Relaxed structures: Ag2PbCdCl6

In Ag2PbCdCl6, every Pb atom was replaced by Ge, Sr or Sn. Each began in the structure of Ag2PbCdCl6, and the atoms and the lattice relaxed within its symmetry.

Ag2PbCdCl6 (R3), relaxed in HSE06 (our DFT code):
{"group": "R3", "cell": {"a": 6.997, "c": 18.807}, "sites": [["Ag", "3a", 0, 0, 0.0036], ["Ag", "3a", 0, 0, 0.511], ["Cd", "3a", 0, 0, 0.3041], ["Cl", "9b", 0.0028, 0.3541, 0.568], ["Cl", "9b", 0.0439, 0.6761, 0.0622], ["Pb", "3a", 0, 0, 0.8004]]}

Ag2PbCdCl6 (R3), relaxed in MS1 (VASP):
{"group": "R3", "cell": {"a": 7.011, "c": 18.852}, "sites": [["Ag", "3a", 0, 0, 0.4889], ["Ag", "3a", 0, 0, 0.9963], ["Cd", "3a", 0, 0, 0.6956], ["Cl", "9b", 0.01, 0.7084, 0.6045], ["Cl", "9b", 0.0184, 0.3356, 0.7656], ["Pb", "3a", 0, 0, 0.1991]]}

Ag2PbCdCl6 (R3), relaxed in LDA (SIESTA):
{"group": "R3", "cell": {"a": 6.781, "c": 17.663}, "sites": [["Ag", "3a", 0, 0, 0.0057], ["Ag", "3a", 0, 0, 0.4919], ["Cd", "3a", 0, 0, 0.6966], ["Cl", "9b", 0.0148, 0.3417, 0.7635], ["Cl", "9b", 0.0231, 0.6322, 0.2668], ["Pb", "3a", 0, 0, 0.205]]}

Ag2GeCdCl6 (R3), relaxed in PBEsol (our DFT code):
{"group": "R3", "cell": {"a": 6.711, "c": 17.969}, "sites": [["Ag", "3a", 0, 0, 0.4909], ["Ag", "3a", 0, 0, 0.9944], ["Cd", "3a", 0, 0, 0.6956], ["Cl", "9b", 0.0303, 0.3469, 0.7685], ["Cl", "9b", 0.0315, 0.6794, 0.2693], ["Ge", "3a", 0, 0, 0.1958]]}

Ag2GeCdCl6 (R3), relaxed in MS1 (VASP):
{"group": "R3", "cell": {"a": 6.876, "c": 18.232}, "sites": [["Ag", "3a", 0, 0, 0.4792], ["Ag", "3a", 0, 0, 0.986], ["Cd", "3a", 0, 0, 0.696], ["Cl", "9b", 0.0357, 0.3436, 0.7717], ["Cl", "9b", 0.0358, 0.6891, 0.2723], ["Ge", "3a", 0, 0, 0.1969]]}

Ag2SrCdCl6 (R3), relaxed in PBEsol (our DFT code):
{"group": "R3", "cell": {"a": 6.822, "c": 18.583}, "sites": [["Ag", "3a", 0, 0, 0.505], ["Ag", "3a", 0, 0, 0.9964], ["Cd", "3a", 0, 0, 0.3055], ["Cl", "9b", 0.005, 0.3475, 0.5696], ["Cl", "9b", 0.0487, 0.6893, 0.0643], ["Sr", "3a", 0, 0, 0.8012]]}

Ag2SrCdCl6 (R3), relaxed in r2SCAN (our DFT code):
{"group": "R3", "cell": {"a": 6.923, "c": 18.806}, "sites": [["Ag", "3a", 0, 0, 0.5062], ["Ag", "3a", 0, 0, 0.9986], ["Cd", "3a", 0, 0, 0.3058], ["Cl", "9b", 0.0025, 0.35, 0.569], ["Cl", "9b", 0.0452, 0.6824, 0.0635], ["Sr", "3a", 0, 0, 0.8018]]}

Ag2SrCdCl6 (R3), relaxed in MS1 (VASP):
{"group": "R3", "cell": {"a": 7.016, "c": 18.914}, "sites": [["Ag", "3a", 0, 0, 0.4897], ["Ag", "3a", 0, 0, 0.9943], ["Cd", "3a", 0, 0, 0.6958], ["Cl", "9b", 0.0109, 0.7102, 0.6049], ["Cl", "9b", 0.0177, 0.3353, 0.7657], ["Sr", "3a", 0, 0, 0.1986]]}

Ag2SnCdCl6 (R3), relaxed in PBEsol (our DFT code):
{"group": "R3", "cell": {"a": 6.808, "c": 18.434}, "sites": [["Ag", "3a", 0, 0, 0.0021], ["Ag", "3a", 0, 0, 0.4942], ["Cd", "3a", 0, 0, 0.6946], ["Cl", "9b", 0.0135, 0.7071, 0.6026], ["Cl", "9b", 0.0166, 0.3394, 0.7647], ["Sn", "3a", 0, 0, 0.1974]]}

Ag2SnCdCl6 (R3), relaxed in r2SCAN (our DFT code):
{"group": "R3", "cell": {"a": 6.898, "c": 18.673}, "sites": [["Ag", "3a", 0, 0, 0.001], ["Ag", "3a", 0, 0, 0.4928], ["Cd", "3a", 0, 0, 0.6942], ["Cl", "9b", 0.0074, 0.7038, 0.6031], ["Cl", "9b", 0.019, 0.3366, 0.7651], ["Sn", "3a", 0, 0, 0.1977]]}

Ag2SnCdCl6 (R3), relaxed in MS1 (VASP):
{"group": "R3", "cell": {"a": 6.989, "c": 18.728}, "sites": [["Ag", "3a", 0, 0, 0.0058], ["Ag", "3a", 0, 0, 0.5177], ["Cd", "3a", 0, 0, 0.3048], ["Cl", "9b", 0.0031, 0.3566, 0.5657], ["Cl", "9b", 0.0342, 0.6685, 0.0613], ["Sn", "3a", 0, 0, 0.8006]]}

Ag2SnCdCl6 (R3), relaxed in LDA (SIESTA):
{"group": "R3", "cell": {"a": 6.785, "c": 17.422}, "sites": [["Ag", "3a", 0, 0, 0.5102], ["Ag", "3a", 0, 0, 0.9983], ["Cd", "3a", 0, 0, 0.3022], ["Cl", "9b", 0.0087, 0.3222, 0.9016], ["Cl", "9b", 0.0514, 0.6919, 0.0661], ["Sn", "3a", 0, 0, 0.7959]]}
